Relaxed structures: AuBi

The outermost plane of Au on both faces of a (001) film of AuBi was replaced by Cu, Pd or Ag. The film has 16 atoms in its cell. They relaxed, at the in-plane lattice that an earlier step gave it.

A (001) film of AuBi, about 12 Å thick, relaxed in PBEsol:
16
Lattice="5.8248 -0.0004 0 -1.252 5.6887 0 0 0 21.7347" pbc="T T F"
Au 3.699 1.149 6.52
Bi 0.788 1.636 6.514
Bi 3.785 4.052 6.514
Au 0.874 4.54 6.52
Au 0.947 1.138 9.282
Au 3.626 4.55 9.282
Bi 3.822 1.628 9.544
Bi 0.751 4.061 9.544
Bi 1.377 1.216 12.191
Bi 3.196 4.472 12.191
Au 4.252 1.706 12.452
Au 0.321 3.983 12.452
Bi 4.411 1.208 15.221
Au 1.5 1.695 15.215
Au 3.073 3.993 15.215
Bi 0.162 4.48 15.221

A (001) film of AuBi, about 12 Å thick, relaxed in r2SCAN:
16
Lattice="5.8248 -0.0004 0 -1.252 5.6887 0 0 0 21.7347" pbc="T T F"
Au 3.703 1.154 6.417
Au 0.869 4.534 6.417
Bi 0.793 1.638 6.454
Bi 3.779 4.051 6.454
Au 0.974 1.193 9.249
Au 3.599 4.495 9.249
Bi 3.858 1.594 9.558
Bi 0.715 4.094 9.558
Bi 1.341 1.25 12.177
Bi 3.232 4.439 12.177
Au 4.225 1.651 12.485
Au 0.348 4.038 12.485
Bi 4.405 1.206 15.281
Au 1.495 1.69 15.318
Au 3.077 3.998 15.318
Bi 0.167 4.482 15.281

A (001) film of AuBi, about 12 Å thick, with Cu for the outermost Au, relaxed in PBEsol:
16
Lattice="5.8248 -0.0004 0 -1.252 5.6887 0 0 0 21.7074" pbc="T T F"
Bi 0.9 1.961 6.475
Bi 3.673 3.728 6.475
Cu 3.446 1.11 7.279
Cu 1.126 4.578 7.279
Au 1.247 0.644 8.931
Au 3.325 5.044 8.931
Bi 3.828 2.127 9.793
Bi 0.745 3.561 9.793
Bi 1.371 0.717 11.914
Bi 3.202 4.971 11.914
Au 3.951 2.2 12.776
Au 0.621 3.488 12.776
Cu 1.752 1.734 14.428
Cu 2.82 3.955 14.428
Bi 4.299 0.883 15.232
Bi 0.274 4.805 15.232

A (001) film of AuBi, about 12 Å thick, with Cu for the outermost Au, relaxed in r2SCAN:
16
Lattice="5.8248 -0.0004 0 -1.252 5.6887 0 0 0 21.7074" pbc="T T F"
Bi 0.935 1.953 6.392
Bi 3.638 3.735 6.392
Cu 3.45 1.117 7.251
Cu 1.123 4.572 7.251
Au 1.244 0.659 8.893
Au 3.328 5.029 8.893
Bi 3.836 2.125 9.785
Bi 0.737 3.563 9.785
Bi 1.363 0.718 11.922
Bi 3.21 4.97 11.922
Au 3.954 2.185 12.814
Au 0.618 3.503 12.814
Cu 1.749 1.727 14.456
Cu 2.824 3.961 14.456
Bi 4.264 0.891 15.315
Bi 0.309 4.798 15.315

A (001) film of AuBi, about 12 Å thick, with Pd for the outermost Au, relaxed in PBEsol:
16
Lattice="5.8248 -0.0004 0 -1.252 5.6887 0 0 0 21.7074" pbc="T T F"
Bi 0.737 1.806 6.425
Bi 3.836 3.883 6.425
Pd 3.758 1.125 7.029
Pd 0.814 4.564 7.029
Au 1.175 0.8 8.983
Au 3.398 4.888 8.983
Bi 3.847 1.948 9.66
Bi 0.726 3.74 9.66
Bi 1.352 0.896 12.047
Bi 3.221 4.792 12.047
Au 4.024 2.044 12.724
Au 0.549 3.644 12.724
Pd 1.44 1.719 14.679
Pd 3.132 3.969 14.679
Bi 4.462 1.038 15.283
Bi 0.111 4.65 15.283

A (001) film of AuBi, about 12 Å thick, with Pd for the outermost Au, relaxed in r2SCAN:
16
Lattice="5.8248 -0.0004 0 -1.252 5.6887 0 0 0 21.7074" pbc="T T F"
Bi 0.705 1.819 6.319
Bi 3.868 3.869 6.319
Pd 3.78 1.134 6.979
Pd 0.792 4.555 6.979
Au 1.169 0.876 8.917
Au 3.404 4.813 8.917
Bi 3.877 1.884 9.639
Bi 0.696 3.805 9.639
Bi 1.322 0.96 12.068
Bi 3.251 4.728 12.068
Au 4.03 1.968 12.79
Au 0.543 3.72 12.79
Pd 1.418 1.71 14.728
Pd 3.154 3.978 14.728
Bi 4.494 1.025 15.388
Bi 0.079 4.663 15.388

A (001) film of AuBi, about 12 Å thick, with Ag for the outermost Au, relaxed in PBEsol:
16
Lattice="5.8248 -0.0004 0 -1.252 5.6887 0 0 0 21.7074" pbc="T T F"
Ag 3.773 1.086 6.543
Bi 0.854 1.649 6.46
Bi 3.719 4.039 6.46
Ag 0.8 4.602 6.543
Au 0.996 1.091 9.21
Au 3.576 4.597 9.21
Bi 3.853 1.69 9.596
Bi 0.72 3.999 9.596
Bi 1.346 1.154 12.111
Bi 3.227 4.534 12.111
Au 4.202 1.753 12.497
Au 0.37 3.935 12.497
Bi 4.345 1.195 15.247
Ag 1.426 1.758 15.165
Ag 3.147 3.93 15.165
Bi 0.228 4.493 15.247

A (001) film of AuBi, about 12 Å thick, with Ag for the outermost Au, relaxed in r2SCAN:
16
Lattice="5.8248 -0.0004 0 -1.252 5.6887 0 0 0 21.7074" pbc="T T F"
Ag 3.763 1.105 6.334
Ag 0.809 4.583 6.334
Bi 0.855 1.611 6.398
Bi 3.718 4.078 6.398
Au 1.025 1.215 9.192
Au 3.548 4.473 9.192
Bi 3.917 1.6 9.62
Bi 0.656 4.088 9.62
Bi 1.282 1.244 12.087
Bi 3.291 4.444 12.087
Au 4.174 1.629 12.516
Au 0.399 4.059 12.516
Bi 4.344 1.233 15.309
Bi 0.229 4.455 15.309
Ag 1.435 1.738 15.373
Ag 3.137 3.95 15.373
